Relaxed structures from a DFT study of W on Al's site in Al2O3 (R-3c)

They can include metastable forms and reference structures, such as a clean host or a free molecule. Learned potentials proposed many of the starting structures, and made any amorphous part.

A periodic cell (Al31O48W, charge +3), relaxed in r2SCAN:
80
Lattice="-4.7595 -8.2436 0 -9.5189 0 0 -4.7595 -2.7479 -8.6638" pbc="T T T"
Al -9.571 -8.175 -8.486
Al -7.171 -4.204 -8.486
Al -11.81 -4.113 -8.486
Al -14.276 -8.245 -8.426
O -13.341 -9.631 -7.59
O -8.661 -9.612 -7.582
O -15.943 -8.361 -7.59
O -11.179 -8.386 -7.57
O -8.802 -6.764 -7.596
O -13.544 -6.743 -7.59
O -10.971 -5.483 -7.596
O -6.183 -5.491 -7.572
O -13.506 -4.182 -7.58
O -8.777 -4.244 -7.596
O -6.381 -2.693 -7.585
O -11.187 -2.613 -7.571
Al -7.169 -6.866 -6.749
Al -11.877 -6.845 -6.749
Al -9.504 -2.779 -6.749
W -4.757 -2.75 -6.708
Al -9.517 -5.497 -6.258
Al -16.523 -9.561 -6.228
Al -12.013 -9.533 -6.227
Al -14.293 -5.641 -6.227
O -14.945 -9.733 -5.404
O -10.291 -9.731 -5.394
O -7.888 -8.162 -5.44
O -12.654 -8.082 -5.404
O -15.229 -6.922 -5.405
O -10.447 -6.869 -5.424
O -12.638 -5.576 -5.438
O -7.863 -5.618 -5.425
O -5.468 -4.051 -5.402
O -10.239 -4.004 -5.425
O -8.023 -2.755 -5.44
O -12.794 -2.712 -5.4
Al -14.275 -8.245 -4.526
Al -9.508 -8.192 -4.546
Al -11.855 -4.156 -4.546
Al -7.186 -4.143 -4.547
Al -11.902 -6.872 -4.083
Al -7.133 -6.875 -4.083
Al -9.516 -2.744 -4.082
Al -4.759 -2.747 -3.9
O -10.966 -8.245 -3.258
O -6.412 -5.379 -3.259
O -3.831 -4.142 -3.253
O -11.171 -2.869 -3.257
O -6.427 -2.858 -3.251
O -4.012 -1.251 -3.251
O -6.213 -8.247 -3.24
O -13.55 -6.983 -3.239
O -8.777 -6.981 -3.25
O -11.172 -5.396 -3.249
O -8.602 -4.114 -3.25
O -8.787 -1.261 -3.24
Al -9.517 -5.497 -2.424
Al -4.77 -5.515 -2.425
Al -7.146 -1.356 -2.424
Al -2.354 -1.377 -2.424
Al -14.276 -8.245 -1.914
Al -9.498 -8.241 -1.923
Al -11.903 -4.143 -1.923
Al -7.151 -4.108 -1.923
O -7.847 -8.368 -1.073
O -12.622 -8.339 -1.059
O -10.211 -6.763 -1.09
O -5.503 -6.766 -1.06
O -12.837 -5.509 -1.073
O -8.073 -5.467 -1.089
O -10.265 -4.263 -1.09
O -5.498 -4.221 -1.105
O -3.112 -2.655 -1.104
O -7.868 -2.616 -1.073
O -10.424 -1.386 -1.059
O -5.662 -1.373 -1.104
Al -11.838 -6.851 -0.307
Al -7.182 -6.833 -0.306
Al -9.529 -2.809 -0.307
Al -4.757 -2.75 -0.25

A periodic cell (Al31O48W, charge +1, atomic moments summing to 1.9 μB), relaxed in r2SCAN:
80
Lattice="-4.7595 -8.2436 0 -9.5189 0 0 -4.7595 -2.7479 -8.6638" pbc="T T T"
Al -9.532 -8.198 -8.455
Al -7.17 -4.169 -8.457
Al -11.839 -4.129 -8.461
Al -14.275 -8.245 -8.427
O -13.372 -9.614 -7.579
O -8.531 -9.507 -7.639
O -11.167 -8.371 -7.574
O -15.907 -8.336 -7.581
O -13.541 -6.779 -7.581
O -8.785 -6.746 -7.59
O -10.964 -5.504 -7.59
O -6.199 -5.49 -7.575
O -13.469 -4.332 -7.631
O -8.797 -4.238 -7.589
O -11.176 -2.627 -7.578
O -6.523 -2.65 -7.628
W -4.76 -2.757 -6.754
Al -11.885 -6.865 -6.743
Al -7.146 -6.864 -6.742
Al -9.518 -2.761 -6.743
Al -16.591 -9.572 -6.259
Al -9.517 -5.496 -6.26
Al -11.971 -9.575 -6.248
Al -14.275 -5.577 -6.25
O -14.985 -9.73 -5.408
O -10.299 -9.703 -5.362
O -12.641 -8.112 -5.405
O -7.874 -8.138 -5.42
O -15.209 -6.893 -5.405
O -10.441 -6.867 -5.418
O -12.626 -5.6 -5.42
O -7.868 -5.613 -5.417
O -5.488 -4.081 -5.353
O -10.245 -4.01 -5.419
O -8.051 -2.752 -5.421
O -12.773 -2.717 -5.369
Al -14.279 -8.245 -4.552
Al -9.512 -8.214 -4.556
Al -11.874 -4.143 -4.554
Al -7.169 -4.136 -4.553
Al -11.9 -6.873 -4.088
Al -7.134 -6.873 -4.088
Al -9.519 -2.746 -4.09
Al -4.763 -2.751 -3.979
O -8.786 -6.98 -3.254
O -11.166 -5.388 -3.255
O -8.601 -4.123 -3.254
O -10.975 -8.24 -3.243
O -6.215 -8.246 -3.245
O -13.549 -6.982 -3.246
O -6.415 -5.39 -3.239
O -3.831 -4.126 -3.243
O -11.163 -2.861 -3.244
O -6.417 -2.864 -3.241
O -8.79 -1.262 -3.247
O -4.027 -1.258 -3.244
Al -9.517 -5.497 -2.414
Al -4.757 -5.506 -2.413
Al -7.146 -1.371 -2.415
Al -2.37 -1.371 -2.414
Al -14.276 -8.245 -1.923
Al -9.517 -8.241 -1.926
Al -11.892 -4.124 -1.927
Al -7.14 -4.125 -1.925
O -12.623 -8.354 -1.075
O -7.87 -8.362 -1.097
O -10.237 -6.758 -1.089
O -5.49 -6.764 -1.07
O -12.818 -5.488 -1.104
O -8.065 -5.491 -1.089
O -10.247 -4.243 -1.091
O -5.488 -4.231 -1.09
O -7.859 -2.642 -1.1
O -3.11 -2.643 -1.091
O -10.434 -1.378 -1.071
O -5.671 -1.377 -1.093
Al -7.165 -6.861 -0.27
Al -11.876 -6.849 -0.273
Al -9.506 -2.78 -0.27
Al -4.757 -2.751 -0.242

A periodic cell (Al31O48W, charge -1, atomic moments summing to 1.9 μB), relaxed in r2SCAN:
80
Lattice="-4.7595 -8.2436 0 -9.5189 0 0 -4.7595 -2.7479 -8.6638" pbc="T T T"
Al -14.276 -8.245 -8.433
Al -9.52 -8.232 -8.432
Al -11.882 -4.126 -8.432
Al -7.146 -4.133 -8.432
O -13.398 -9.6 -7.584
O -8.48 -9.458 -7.617
O -15.888 -8.326 -7.585
O -11.181 -8.338 -7.607
O -13.542 -6.806 -7.584
O -8.787 -6.744 -7.594
O -10.962 -5.505 -7.594
O -6.223 -5.518 -7.606
O -13.465 -4.414 -7.617
O -8.8 -4.24 -7.593
O -11.144 -2.633 -7.608
O -6.604 -2.618 -7.617
Al -11.895 -6.867 -6.743
Al -7.141 -6.872 -6.742
Al -9.513 -2.753 -6.742
W -4.756 -2.751 -6.592
Al -16.608 -9.587 -6.274
Al -11.947 -9.593 -6.273
Al -14.273 -5.552 -6.273
Al -9.517 -5.497 -6.271
O -14.965 -9.721 -5.414
O -12.655 -8.105 -5.413
O -7.868 -8.127 -5.41
O -15.208 -6.91 -5.414
O -10.447 -6.837 -5.413
O -12.618 -5.612 -5.41
O -7.891 -5.634 -5.413
O -10.212 -4.023 -5.413
O -8.063 -2.755 -5.409
O -10.413 -9.525 -5.338
O -5.582 -4.26 -5.337
O -12.552 -2.709 -5.342
Al -14.276 -8.245 -4.56
Al -9.524 -8.197 -4.564
Al -7.175 -4.154 -4.562
Al -11.852 -4.14 -4.564
Al -11.909 -6.869 -4.097
Al -7.132 -6.884 -4.097
Al -4.759 -2.75 -4.116
Al -9.508 -2.739 -4.097
O -8.792 -6.977 -3.256
O -11.161 -5.383 -3.256
O -8.598 -4.13 -3.256
O -3.826 -4.115 -3.265
O -6.406 -2.872 -3.265
O -4.04 -1.26 -3.266
O -6.214 -8.253 -3.242
O -10.993 -8.206 -3.207
O -13.554 -6.979 -3.242
O -6.433 -5.421 -3.207
O -11.123 -2.863 -3.207
O -8.782 -1.258 -3.242
Al -9.517 -5.498 -2.408
Al -4.753 -5.489 -2.417
Al -7.132 -1.383 -2.416
Al -2.387 -1.377 -2.417
Al -14.277 -8.245 -1.896
Al -9.532 -8.244 -1.935
Al -11.888 -4.11 -1.935
Al -7.13 -4.137 -1.935
O -12.626 -8.361 -1.068
O -7.887 -8.357 -1.122
O -10.247 -6.752 -1.094
O -5.483 -6.76 -1.068
O -12.807 -5.479 -1.122
O -8.065 -5.502 -1.094
O -10.238 -4.239 -1.094
O -5.479 -4.231 -1.096
O -7.856 -2.658 -1.121
O -3.114 -2.636 -1.097
O -10.441 -1.373 -1.068
O -5.678 -1.383 -1.097
Al -11.893 -6.85 -0.25
Al -7.158 -6.878 -0.25
Al -9.5 -2.763 -0.25
Al -4.757 -2.749 -0.247

A periodic cell (Al31O48W, charge -3), relaxed in r2SCAN:
80
Lattice="-4.7595 -8.2436 0 -9.5189 0 0 -4.7595 -2.7479 -8.6638" pbc="T T T"
Al -14.245 -8.291 -8.441
Al -9.493 -8.236 -8.432
Al -7.13 -4.16 -8.409
Al -12.081 -3.917 -7.954
O -6.311 -5.618 -7.676
O -13.715 -4.571 -7.74
O -13.301 -9.625 -7.582
O -8.44 -9.434 -7.598
O -11.13 -8.369 -7.585
O -15.866 -8.286 -7.588
O -13.534 -6.902 -7.58
O -8.851 -6.726 -7.596
O -11.037 -5.469 -7.551
O -8.802 -4.238 -7.57
O -6.459 -2.673 -7.573
O -10.983 -2.491 -7.631
Al -7.201 -6.854 -6.754
Al -11.912 -6.934 -6.729
Al -9.446 -2.723 -6.719
W -4.487 -2.901 -6.496
Al -16.542 -9.49 -6.289
Al -14.319 -5.596 -6.319
Al -9.563 -5.482 -6.254
Al -11.827 -9.667 -6.245
O -5.738 -4.334 -5.504
O -14.897 -9.691 -5.421
O -12.584 -8.202 -5.391
O -7.869 -8.041 -5.43
O -15.201 -6.937 -5.403
O -10.436 -6.863 -5.404
O -12.659 -5.791 -5.412
O -7.94 -5.625 -5.406
O -10.311 -3.984 -5.436
O -8.064 -2.766 -5.401
O -10.262 -9.607 -5.33
Al -12.204 -4.039 -5.117
O -12.506 -2.259 -5.069
Al -7.182 -4.153 -4.575
Al -14.222 -8.255 -4.545
Al -9.497 -8.199 -4.536
Al -11.873 -6.862 -4.066
Al -7.117 -6.883 -4.109
Al -9.571 -2.759 -4.071
Al -4.714 -2.685 -4.045
O -8.605 -4.167 -3.293
O -3.836 -4.125 -3.294
O -6.389 -2.887 -3.27
O -10.996 -8.23 -3.184
O -6.213 -8.246 -3.237
O -13.54 -6.998 -3.225
O -8.772 -6.981 -3.245
O -11.146 -5.445 -3.214
O -6.417 -5.43 -3.215
O -8.772 -1.263 -3.21
O -4.052 -1.201 -3.169
O -11.073 -2.817 -3.106
Al -9.527 -5.519 -2.422
Al -4.74 -5.49 -2.421
Al -2.377 -1.376 -2.388
Al -7.129 -1.42 -2.285
Al -11.875 -4.121 -2.072
Al -14.265 -8.267 -1.888
Al -9.528 -8.263 -1.895
Al -7.135 -4.166 -1.949
O -7.914 -2.743 -1.201
O -7.868 -8.355 -1.068
O -10.223 -6.768 -1.08
O -5.463 -6.77 -1.065
O -12.807 -5.473 -1.13
O -8.036 -5.542 -1.095
O -10.236 -4.302 -1.124
O -5.493 -4.243 -1.089
O -3.146 -2.65 -1.108
O -10.465 -1.369 -1.076
O -5.668 -1.386 -1.098
O -12.64 -8.375 -0.983
Al -9.536 -2.834 -0.366
Al -11.876 -6.828 -0.251
Al -7.108 -6.906 -0.212
Al -4.809 -2.72 -0.247

A periodic cell (Al31O48W, charge -2, atomic moments summing to 0.9 μB), relaxed in r2SCAN:
80
Lattice="-4.7595 -8.2436 0 -9.5189 0 0 -4.7595 -2.7479 -8.6638" pbc="T T T"
Al -14.296 -8.256 -8.435
Al -9.526 -8.244 -8.406
Al -11.908 -4.138 -8.414
Al -7.143 -4.112 -8.427
O -11.211 -8.302 -7.674
O -6.6 -2.561 -7.71
O -13.428 -9.591 -7.585
O -8.564 -9.532 -7.573
O -15.926 -8.352 -7.587
O -13.52 -6.828 -7.588
O -8.779 -6.737 -7.577
O -10.948 -5.492 -7.592
O -6.214 -5.518 -7.599
O -13.489 -4.405 -7.578
O -8.796 -4.212 -7.578
O -11.184 -2.646 -7.586
Al -11.837 -6.881 -6.741
Al -7.124 -6.877 -6.734
Al -9.554 -2.716 -6.727
W -4.921 -2.841 -6.424
Al -11.917 -9.618 -6.287
Al -14.18 -5.667 -6.288
Al -16.695 -9.617 -6.246
Al -9.475 -5.46 -6.249
O -10.333 -9.305 -5.541
O -15.041 -9.73 -5.403
O -12.643 -8.122 -5.416
O -7.849 -8.09 -5.4
O -15.19 -6.974 -5.445
O -10.399 -6.79 -5.397
O -12.535 -5.66 -5.419
O -7.799 -5.541 -5.433
O -10.229 -4.02 -5.402
O -8.169 -2.68 -5.412
O -12.634 -2.756 -5.292
O -5.26 -4.533 -5.146
Al -6.908 -3.913 -4.917
Al -14.28 -8.28 -4.568
Al -9.488 -8.163 -4.572
Al -11.847 -4.17 -4.541
Al -11.894 -6.885 -4.1
Al -7.1 -6.808 -4.093
Al -9.503 -2.777 -4.069
Al -4.695 -2.795 -3.997
O -8.785 -6.962 -3.263
O -6.4 -2.865 -3.267
O -4.033 -1.25 -3.255
O -10.985 -8.22 -3.211
O -6.207 -8.243 -3.239
O -13.537 -6.984 -3.242
O -11.158 -5.396 -3.232
O -8.63 -4.116 -3.208
O -3.772 -4.13 -3.167
O -11.127 -2.863 -3.185
O -8.785 -1.26 -3.239
O -6.406 -5.455 -3.133
Al -9.51 -5.486 -2.408
Al -4.752 -5.506 -2.388
Al -7.135 -1.387 -2.404
Al -2.376 -1.362 -2.409
Al -7.147 -4.152 -2.02
Al -14.277 -8.24 -1.909
Al -9.539 -8.236 -1.935
Al -11.887 -4.116 -1.895
O -12.635 -8.37 -1.063
O -7.895 -8.346 -1.142
O -10.269 -6.763 -1.085
O -5.465 -6.764 -1.069
O -12.809 -5.494 -1.074
O -8.093 -5.504 -1.103
O -10.255 -4.238 -1.056
O -5.479 -4.219 -1.095
O -7.854 -2.656 -1.109
O -3.111 -2.621 -1.07
O -10.437 -1.37 -1.067
O -5.68 -1.377 -1.09
Al -7.162 -6.85 -0.283
Al -11.922 -6.87 -0.21
Al -9.499 -2.755 -0.239
Al -4.767 -2.751 -0.234

A periodic cell (Al31O48W, atomic moments summing to 2.8 μB), relaxed in r2SCAN:
80
Lattice="-4.7595 -8.2436 0 -9.5189 0 0 -4.7595 -2.7479 -8.6638" pbc="T T T"
Al -14.276 -8.245 -8.426
Al -9.525 -8.208 -8.448
Al -11.859 -4.134 -8.448
Al -7.165 -4.15 -8.448
O -13.393 -9.605 -7.579
O -8.491 -9.458 -7.637
O -11.168 -8.361 -7.582
O -15.894 -8.328 -7.579
O -13.54 -6.8 -7.58
O -8.783 -6.741 -7.591
O -10.962 -5.511 -7.591
O -6.21 -5.495 -7.582
O -13.46 -4.405 -7.637
O -8.805 -4.238 -7.59
O -11.171 -2.633 -7.583
O -6.6 -2.627 -7.638
Al -11.89 -6.872 -6.743
Al -7.139 -6.865 -6.743
Al -9.52 -2.754 -6.743
W -4.757 -2.75 -6.745
Al -16.612 -9.584 -6.262
Al -11.948 -9.599 -6.262
Al -14.268 -5.551 -6.262
Al -9.517 -5.497 -6.264
O -14.988 -9.728 -5.407
O -12.637 -8.122 -5.407
O -7.869 -8.129 -5.412
O -15.203 -6.887 -5.407
O -10.44 -6.864 -5.417
O -12.619 -5.61 -5.412
O -7.871 -5.614 -5.416
O -10.239 -4.015 -5.417
O -8.061 -2.754 -5.412
O -10.326 -9.67 -5.335
O -5.5 -4.113 -5.334
O -12.723 -2.71 -5.334
Al -14.276 -8.245 -4.557
Al -9.517 -8.218 -4.558
Al -11.872 -4.137 -4.558
Al -7.161 -4.138 -4.558
Al -11.901 -6.872 -4.092
Al -7.134 -6.875 -4.092
Al -9.515 -2.744 -4.092
Al -4.756 -2.749 -4.042
O -8.79 -6.977 -3.257
O -11.162 -5.385 -3.257
O -8.598 -4.128 -3.256
O -10.983 -8.231 -3.23
O -6.214 -8.246 -3.245
O -13.548 -6.982 -3.244
O -6.417 -5.4 -3.23
O -3.828 -4.122 -3.245
O -11.15 -2.86 -3.23
O -6.41 -2.868 -3.245
O -8.788 -1.261 -3.245
O -4.033 -1.257 -3.245
Al -9.516 -5.497 -2.413
Al -4.751 -5.5 -2.412
Al -7.142 -1.38 -2.412
Al -2.378 -1.369 -2.412
Al -14.277 -8.245 -1.909
Al -9.527 -8.242 -1.931
Al -11.889 -4.116 -1.93
Al -7.134 -4.132 -1.931
O -12.626 -8.358 -1.07
O -7.884 -8.358 -1.117
O -10.243 -6.755 -1.092
O -5.486 -6.761 -1.07
O -12.809 -5.481 -1.117
O -8.065 -5.497 -1.092
O -10.242 -4.241 -1.092
O -5.484 -4.231 -1.09
O -7.857 -2.654 -1.117
O -3.111 -2.64 -1.091
O -10.438 -1.375 -1.07
O -5.676 -1.379 -1.091
Al -7.167 -6.872 -0.263
Al -11.883 -6.846 -0.262
Al -9.502 -2.774 -0.262
Al -4.757 -2.749 -0.243

A periodic cell (Al31O48W, charge +2, atomic moments summing to 1 μB), relaxed in r2SCAN:
80
Lattice="-4.7595 -8.2436 0 -9.5189 0 0 -4.7595 -2.7479 -8.6638" pbc="T T T"
Al -9.536 -8.193 -8.46
Al -7.169 -4.198 -8.49
Al -11.834 -4.118 -8.469
Al -14.274 -8.25 -8.429
O -13.333 -9.628 -7.587
O -8.579 -9.568 -7.618
O -11.167 -8.383 -7.568
O -15.92 -8.346 -7.586
O -13.536 -6.772 -7.588
O -8.785 -6.75 -7.594
O -10.96 -5.49 -7.595
O -6.189 -5.49 -7.582
O -13.479 -4.274 -7.593
O -8.773 -4.236 -7.595
O -6.399 -2.679 -7.62
O -11.172 -2.622 -7.576
Al -9.504 -2.767 -6.751
Al -7.149 -6.861 -6.746
Al -11.873 -6.85 -6.749
W -4.781 -2.762 -6.729
Al -16.559 -9.565 -6.257
Al -9.511 -5.493 -6.261
Al -11.985 -9.537 -6.218
Al -14.269 -5.605 -6.249
O -14.964 -9.728 -5.412
O -10.29 -9.7 -5.368
O -12.646 -8.087 -5.4
O -7.872 -8.145 -5.43
O -15.212 -6.9 -5.409
O -10.439 -6.862 -5.423
O -12.622 -5.588 -5.428
O -7.86 -5.61 -5.423
O -5.468 -4.076 -5.384
O -10.238 -4.002 -5.427
O -8.025 -2.751 -5.438
O -12.807 -2.715 -5.409
Al -9.505 -8.196 -4.556
Al -11.865 -4.145 -4.555
Al -14.278 -8.24 -4.541
Al -7.17 -4.137 -4.549
Al -11.898 -6.866 -4.083
Al -7.13 -6.87 -4.089
Al -9.514 -2.743 -4.09
Al -4.769 -2.737 -3.944
O -8.777 -6.977 -3.251
O -11.167 -5.386 -3.253
O -6.41 -5.381 -3.251
O -8.6 -4.116 -3.256
O -3.832 -4.127 -3.258
O -11.169 -2.861 -3.263
O -8.785 -1.26 -3.25
O -4.015 -1.25 -3.251
O -10.968 -8.237 -3.25
O -6.211 -8.243 -3.245
O -13.547 -6.979 -3.243
O -6.423 -2.859 -3.244
Al -9.516 -5.493 -2.421
Al -4.761 -5.505 -2.418
Al -7.145 -1.358 -2.418
Al -2.359 -1.372 -2.429
Al -14.273 -8.243 -1.92
Al -9.507 -8.238 -1.924
Al -11.894 -4.132 -1.928
Al -7.142 -4.114 -1.925
O -7.851 -8.362 -1.083
O -12.623 -8.35 -1.073
O -10.226 -6.759 -1.086
O -5.493 -6.764 -1.067
O -12.825 -5.495 -1.091
O -8.068 -5.477 -1.093
O -10.252 -4.247 -1.093
O -5.491 -4.229 -1.095
O -7.859 -2.63 -1.089
O -3.113 -2.649 -1.106
O -10.427 -1.385 -1.072
O -5.665 -1.373 -1.098
Al -11.869 -6.855 -0.282
Al -7.168 -6.836 -0.297
Al -9.509 -2.791 -0.283
Al -4.76 -2.751 -0.25

A periodic cell (Al31O48W, charge -5), relaxed in r2SCAN:
80
Lattice="-4.7595 -8.2436 0 -9.5189 0 0 -4.7595 -2.7479 -8.6638" pbc="T T T"
Al -11.727 -4.127 -8.551
Al -9.517 -8.189 -8.485
Al -14.301 -8.179 -8.377
O -13.384 -4.164 -7.945
Al -6.879 -4.106 -7.932
O -11.459 -10.571 -7.805
O -6.327 -5.777 -7.8
O -8.553 -9.665 -7.719
O -15.962 -8.41 -7.665
O -11.176 -8.186 -7.669
O -13.541 -6.683 -7.599
O -8.787 -6.741 -7.642
O -10.911 -5.455 -7.633
O -8.725 -4.208 -7.601
O -11.115 -2.656 -7.642
O -13.524 -9.503 -7.517
Al -7.138 -6.96 -6.754
Al -11.921 -6.783 -6.784
Al -9.517 -2.695 -6.752
W -5.006 -2.995 -6.536
Al -11.971 -9.476 -6.419
Al -16.664 -9.666 -6.318
Al -9.487 -5.485 -6.309
Al -14.371 -5.446 -5.855
O -7.959 -8.189 -5.604
O -15.203 -7.08 -5.588
O -10.399 -9.508 -5.462
O -12.647 -8.062 -5.471
O -10.436 -6.813 -5.469
O -12.56 -5.564 -5.456
O -7.853 -5.616 -5.489
O -8.114 -2.694 -5.499
O -15.053 -9.775 -5.437
O -10.217 -4.035 -5.445
O -12.69 -2.764 -5.414
Al -6.84 -3.946 -5.069
Al -9.499 -8.195 -4.658
Al -11.85 -4.103 -4.568
Al -14.321 -8.285 -4.45
O -5.764 -5.188 -4.255
Al -11.91 -6.862 -4.157
Al -9.46 -2.79 -4.132
Al -4.751 -2.742 -4.068
Al -7.046 -6.681 -4.024
O -6.336 -8.257 -3.434
O -13.523 -6.918 -3.405
O -8.847 -6.929 -3.379
O -8.754 -1.33 -3.395
O -10.999 -8.216 -3.284
O -11.159 -5.374 -3.298
O -8.591 -4.159 -3.257
O -3.771 -4.091 -3.272
O -6.404 -2.853 -3.26
O -11.103 -2.84 -3.251
O -4.046 -1.232 -3.344
Al -4.829 -5.569 -2.576
Al -7.231 -1.348 -2.512
O -6.688 -5.882 -2.424
Al -9.539 -5.47 -2.42
Al -2.308 -1.275 -2.373
Al -9.526 -8.227 -2.053
Al -11.915 -4.067 -1.966
Al -7.169 -4.126 -2.003
O -7.91 -8.225 -1.299
O -12.506 -8.318 -1.151
O -10.254 -6.762 -1.177
O -7.84 -2.634 -1.175
O -3.131 -2.594 -1.235
O -12.783 -5.455 -1.134
O -10.283 -4.224 -1.144
O -5.452 -4.192 -1.149
O -5.606 -1.366 -1.143
O -8.243 -5.366 -0.961
O -10.467 -1.365 -0.987
O -5.289 -6.822 -0.942
Al -7.094 -6.751 -0.687
Al -14.128 -8.334 -0.377
Al -11.837 -6.81 -0.328
Al -4.643 -2.719 -0.319
Al -9.513 -2.808 -0.205

A periodic cell (Al31O48W, charge -4, atomic moments summing to 0.9 μB), relaxed in r2SCAN:
80
Lattice="-4.7595 -8.2436 0 -9.5189 0 0 -4.7595 -2.7479 -8.6638" pbc="T T T"
Al -11.856 -4.106 -8.487
Al -7.141 -4.082 -8.46
Al -9.468 -8.271 -8.435
Al -14.294 -8.194 -8.351
O -6.328 -5.552 -7.751
O -13.449 -4.232 -7.803
O -11.182 -8.273 -7.68
O -6.606 -2.531 -7.738
O -8.494 -9.545 -7.578
O -15.928 -8.353 -7.612
O -13.555 -6.714 -7.557
O -8.788 -6.74 -7.605
O -10.952 -5.473 -7.607
O -8.796 -4.208 -7.607
O -11.133 -2.642 -7.623
O -13.452 -9.559 -7.53
Al -7.107 -6.861 -6.76
Al -11.923 -6.82 -6.771
Al -9.524 -2.715 -6.741
W -4.901 -2.965 -6.491
Al -11.916 -9.563 -6.395
Al -16.663 -9.586 -6.284
Al -9.483 -5.478 -6.279
Al -14.324 -5.393 -5.859
O -15.171 -7.035 -5.569
O -10.34 -9.465 -5.466
O -7.832 -5.567 -5.457
O -15.012 -9.75 -5.418
O -12.623 -8.099 -5.44
O -7.856 -8.09 -5.44
O -10.424 -6.813 -5.438
O -12.557 -5.606 -5.368
O -10.208 -4.025 -5.416
O -12.617 -2.701 -5.354
O -8.093 -2.697 -5.437
Al -6.765 -3.953 -5.083
Al -14.277 -8.282 -4.612
Al -9.476 -8.176 -4.614
Al -11.841 -4.1 -4.54
O -5.707 -5.195 -4.206
Al -11.876 -6.871 -4.107
Al -9.431 -2.806 -4.089
Al -7.042 -6.671 -4.02
Al -4.74 -2.765 -4.032
O -10.971 -8.232 -3.257
O -6.171 -8.249 -3.295
O -13.526 -6.994 -3.265
O -8.829 -6.95 -3.292
O -8.753 -1.272 -3.275
O -4.016 -1.237 -3.293
O -11.153 -5.385 -3.247
O -8.616 -4.155 -3.189
O -3.738 -4.074 -3.201
O -11.092 -2.85 -3.233
O -6.394 -2.875 -3.212
Al -4.854 -5.476 -2.539
Al -2.348 -1.349 -2.454
O -6.69 -5.9 -2.403
Al -9.541 -5.477 -2.356
Al -7.113 -1.397 -2.433
Al -9.526 -8.215 -1.979
Al -7.2 -4.154 -1.956
Al -14.216 -8.26 -1.927
Al -11.896 -4.095 -1.903
O -12.544 -8.349 -1.161
O -7.874 -8.303 -1.191
O -10.274 -6.771 -1.112
O -12.784 -5.465 -1.095
O -10.29 -4.206 -1.072
O -5.464 -4.217 -1.121
O -7.846 -2.642 -1.126
O -3.139 -2.579 -1.143
O -10.442 -1.363 -1.126
O -5.639 -1.371 -1.113
O -5.26 -6.879 -0.932
O -8.241 -5.397 -0.932
Al -7.053 -6.758 -0.544
Al -11.9 -6.857 -0.251
Al -4.747 -2.756 -0.263
Al -9.516 -2.739 -0.16

A periodic cell (Al31O48W, charge -2, atomic moments summing to 0.9 μB), relaxed in r2SCAN:
80
Lattice="-4.7595 -8.2436 0 -9.5189 0 0 -4.7595 -2.7479 -8.6638" pbc="T T T"
Al -14.251 -8.21 -8.448
Al -9.521 -8.166 -8.422
Al -11.811 -4.113 -8.44
Al -7.159 -4.137 -8.426
O -13.408 -9.552 -7.603
O -8.384 -9.303 -7.617
O -15.829 -8.272 -7.602
O -11.176 -8.303 -7.593
O -13.522 -6.801 -7.603
O -8.755 -6.691 -7.606
O -10.931 -5.496 -7.607
O -6.197 -5.487 -7.588
O -13.389 -4.48 -7.633
O -8.809 -4.208 -7.607
O -11.133 -2.599 -7.589
O -6.697 -2.589 -7.637
W -4.71 -2.707 -6.866
Al -11.894 -6.84 -6.74
Al -7.105 -6.849 -6.743
Al -9.495 -2.701 -6.742
Al -11.904 -9.572 -6.268
Al -14.248 -5.497 -6.253
Al -9.496 -5.464 -6.287
Al -16.611 -9.56 -6.246
O -12.574 -5.565 -5.452
O -8.043 -2.744 -5.456
O -14.971 -9.698 -5.425
O -10.295 -9.629 -5.366
O -12.61 -8.091 -5.426
O -7.868 -8.076 -5.447
O -15.183 -6.846 -5.423
O -10.411 -6.828 -5.433
O -7.859 -5.576 -5.434
O -5.496 -4.072 -5.367
O -10.218 -3.991 -5.433
O -12.682 -2.685 -5.341
Al -9.499 -8.194 -4.579
Al -11.853 -4.099 -4.577
Al -7.133 -4.101 -4.584
Al -14.253 -8.212 -4.392
Al -11.884 -6.838 -4.119
Al -7.111 -6.846 -4.119
Al -9.489 -2.707 -4.12
Al -4.731 -2.72 -4.128
O -13.487 -6.876 -3.35
O -6.274 -8.215 -3.349
O -8.78 -6.939 -3.281
O -11.13 -5.346 -3.282
O -8.574 -4.106 -3.282
O -3.811 -4.085 -3.266
O -6.381 -2.832 -3.27
O -8.723 -1.299 -3.349
O -4.014 -1.231 -3.267
O -10.958 -8.195 -3.243
O -6.4 -5.363 -3.247
O -11.122 -2.833 -3.237
Al -4.713 -5.539 -2.453
Al -7.193 -1.323 -2.456
Al -2.3 -1.285 -2.453
Al -9.494 -5.465 -2.438
Al -9.508 -8.234 -1.964
Al -11.888 -4.07 -1.964
Al -7.089 -4.091 -1.968
O -12.524 -8.311 -1.067
O -7.866 -8.321 -1.146
O -10.21 -6.726 -1.115
O -5.524 -6.659 -1.078
O -12.782 -5.452 -1.147
O -8.048 -5.454 -1.117
O -10.227 -4.217 -1.116
O -5.458 -4.197 -1.099
O -7.837 -2.627 -1.147
O -3.095 -2.607 -1.097
O -10.447 -1.418 -1.067
O -5.653 -1.355 -1.1
Al -14.262 -8.206 -0.681
Al -4.734 -2.722 -0.27
Al -11.818 -6.764 -0.239
Al -7.205 -6.828 -0.244
Al -9.463 -2.798 -0.246
